Relaxed structures: TeSe2

In TeSe2, every Te atom was replaced by Sn or Po. Each began in the structure of TeSe2, and the atoms and the lattice relaxed within its symmetry.

TeSe2 (C2), relaxed in vdW-DF (SIESTA):
{"group": "C2", "cell": {"a": 8.365, "b": 4.533, "c": 5.502, "beta": 91.61}, "sites": [["Se", "4c", 0.1108, 0.6891, 0.6623], ["Te", "2a", 0, 0.0616, 0]]}

SnSe2 (P-3m1), relaxed in vdW-DF (SIESTA):
{"group": "P-3m1", "cell": {"a": 4.011, "c": 6.537}, "sites": [["Se", "2d", "1/3", "2/3", 0.2504], ["Sn", "1b", 0, 0, 0.5]]}

PoSe2 (C2/m), relaxed in optB86b-vdW (VASP) (doubtful: it relaxed to a cell whose proportions differ from the given one's by over 8%):
{"group": "C2/m", "cell": {"a": 7.491, "b": 4.078, "c": 5.542, "beta": 92.38}, "sites": [["Po", "2b", 0, 0.5, 0], ["Se", "4i", 0.1233, 0, 0.6649]]}

PoSe2 (C2/m), relaxed in vdW-DF (SIESTA):
{"group": "C2/m", "cell": {"a": 8.781, "b": 4.241, "c": 5.548, "beta": 93.58}, "sites": [["Po", "2b", 0, 0.5, 0], ["Se", "4i", 0.1078, 0, 0.6655]]}
